Relaxed structures: Ti3Co2Au3

In Ti3Co2Au3, one Au atom in 9 was replaced by Cu or Cd. All runs used one cell of 24 atoms, in which the atoms and the lattice relaxed.

Ti3Co2Au3 (P-62m), relaxed in r2SCAN+rVV10:
{"group": "P-62m", "cell": {"a": 6.814, "c": 2.931}, "sites": [["Au", "3g", 0, 0.763, 0.5], ["Co", "2d", "1/3", "2/3", 0.5], ["Ti", "3f", 0, 0.4201, 0]]}

Ti3Co2Au3 (P-62m), relaxed in HSE06:
{"group": "P-62m", "cell": {"a": 6.851, "c": 2.912}, "sites": [["Au", "3g", 0, 0.2369, 0.5], ["Co", "2d", "1/3", "2/3", 0.5], ["Ti", "3f", 0, 0.5777, 0]]}

Cu substituting for Au in Ti3Co2Au3 (P-62m), 1 in 9, relaxed in r2SCAN:
{"group": "Amm2", "cell": {"a": 8.788, "b": 11.816, "c": 6.8}, "sites": [["Au", "4c", 0.3271, 0, 0.7644], ["Au", "4d", 0, 0.1175, 0.109], ["Au", "8f", 0.3328, 0.1183, 0.1196], ["Co", "4d", 0, 0.1637, 0.5039], ["Co", "8f", 0.3342, 0.1665, 0.5014], ["Cu", "2a", 0, 0, 0.7623], ["Ti", "2b", 0.5, 0, 0.4232], ["Ti", "4c", 0.1628, 0, 0.4242], ["Ti", "4e", 0.5, 0.2094, 0.7905], ["Ti", "8f", 0.1647, 0.209, 0.7866]]}

Cu substituting for Au in Ti3Co2Au3 (P-62m), 1 in 9, relaxed in PBEsol:
{"group": "Amm2", "cell": {"a": 8.751, "b": 11.725, "c": 6.75}, "sites": [["Au", "4c", 0.3277, 0, 0.7641], ["Au", "4d", 0, 0.1175, 0.1097], ["Au", "8f", 0.3328, 0.1184, 0.1196], ["Co", "4d", 0, 0.1637, 0.504], ["Co", "8f", 0.334, 0.1665, 0.5013], ["Cu", "2a", 0, 0, 0.7625], ["Ti", "2b", 0.5, 0, 0.4221], ["Ti", "4c", 0.1631, 0, 0.4234], ["Ti", "4e", 0.5, 0.209, 0.7905], ["Ti", "8f", 0.1648, 0.2085, 0.787]]}

Cu substituting for Au in Ti3Co2Au3 (P-62m), 1 in 9, relaxed in r2SCAN+rVV10:
{"group": "Amm2", "cell": {"a": 8.743, "b": 11.778, "c": 6.78}, "sites": [["Au", "4c", 0.3273, 0, 0.7644], ["Au", "4d", 0, 0.1174, 0.1091], ["Au", "8f", 0.3328, 0.1182, 0.1196], ["Co", "4d", 0, 0.1638, 0.5038], ["Co", "8f", 0.3341, 0.1666, 0.5013], ["Cu", "2a", 0, 0, 0.7625], ["Ti", "2b", 0.5, 0, 0.4225], ["Ti", "4c", 0.1629, 0, 0.4235], ["Ti", "4e", 0.5, 0.2091, 0.7908], ["Ti", "8f", 0.1647, 0.2087, 0.7871]]}

Cu substituting for Au in Ti3Co2Au3 (P-62m), 1 in 9, relaxed in HSE06:
{"group": "Amm2", "cell": {"a": 8.698, "b": 11.84, "c": 6.817}, "sites": [["Au", "4c", 0.3277, 0, 0.7653], ["Au", "4d", 0, 0.1181, 0.11], ["Au", "8f", 0.3329, 0.1178, 0.1191], ["Co", "4d", 0, 0.1642, 0.5031], ["Co", "8f", 0.3347, 0.1664, 0.5018], ["Cu", "2a", 0, 0, 0.7623], ["Ti", "2b", 0.5, 0, 0.4251], ["Ti", "4c", 0.1617, 0, 0.4251], ["Ti", "4e", 0.5, 0.2106, 0.7899], ["Ti", "8f", 0.1641, 0.2103, 0.7856]]}

Cd substituting for Au in Ti3Co2Au3 (P-62m), 1 in 9, relaxed in r2SCAN:
{"group": "Amm2", "cell": {"a": 8.824, "b": 11.922, "c": 6.85}, "sites": [["Au", "4c", 0.3324, 0, 0.7601], ["Au", "4d", 0, 0.1206, 0.1197], ["Au", "8f", 0.3341, 0.1187, 0.1166], ["Cd", "2a", 0, 0, 0.7745], ["Co", "4d", 0, 0.1647, 0.5044], ["Co", "8f", 0.335, 0.1662, 0.5001], ["Ti", "2b", 0.5, 0, 0.4183], ["Ti", "4c", 0.1659, 0, 0.4144], ["Ti", "4e", 0.5, 0.2104, 0.7891], ["Ti", "8f", 0.1679, 0.2148, 0.7912]]}

Cd substituting for Au in Ti3Co2Au3 (P-62m), 1 in 9, relaxed in PBEsol:
{"group": "Amm2", "cell": {"a": 8.794, "b": 11.818, "c": 6.797}, "sites": [["Au", "4c", 0.3327, 0, 0.7601], ["Au", "4d", 0, 0.1203, 0.1202], ["Au", "8f", 0.3341, 0.1186, 0.1168], ["Cd", "2a", 0, 0, 0.7737], ["Co", "4d", 0, 0.1651, 0.5042], ["Co", "8f", 0.3351, 0.1664, 0.4997], ["Ti", "2b", 0.5, 0, 0.4178], ["Ti", "4c", 0.1661, 0, 0.4145], ["Ti", "4e", 0.5, 0.2096, 0.7892], ["Ti", "8f", 0.1679, 0.2141, 0.7915]]}

Cd substituting for Au in Ti3Co2Au3 (P-62m), 1 in 9, relaxed in r2SCAN+rVV10:
{"group": "Amm2", "cell": {"a": 8.779, "b": 11.881, "c": 6.829}, "sites": [["Au", "4c", 0.3324, 0, 0.7603], ["Au", "4d", 0, 0.1204, 0.1195], ["Au", "8f", 0.3341, 0.1186, 0.1167], ["Cd", "2a", 0, 0, 0.7742], ["Co", "4d", 0, 0.1648, 0.5042], ["Co", "8f", 0.3349, 0.1662, 0.5001], ["Ti", "2b", 0.5, 0, 0.4178], ["Ti", "4c", 0.1659, 0, 0.4141], ["Ti", "4e", 0.5, 0.21, 0.7895], ["Ti", "8f", 0.1679, 0.2144, 0.7914]]}

Cd substituting for Au in Ti3Co2Au3 (P-62m), 1 in 9, relaxed in HSE06:
{"group": "Amm2", "cell": {"a": 8.726, "b": 11.951, "c": 6.865}, "sites": [["Au", "4c", 0.3329, 0, 0.7604], ["Au", "4d", 0, 0.1208, 0.1198], ["Au", "8f", 0.3341, 0.1188, 0.1167], ["Cd", "2a", 0, 0, 0.7748], ["Co", "4d", 0, 0.1645, 0.5038], ["Co", "8f", 0.3347, 0.1661, 0.5005], ["Ti", "2b", 0.5, 0, 0.4198], ["Ti", "4c", 0.1655, 0, 0.4155], ["Ti", "4e", 0.5, 0.2115, 0.7891], ["Ti", "8f", 0.1677, 0.2157, 0.7898]]}
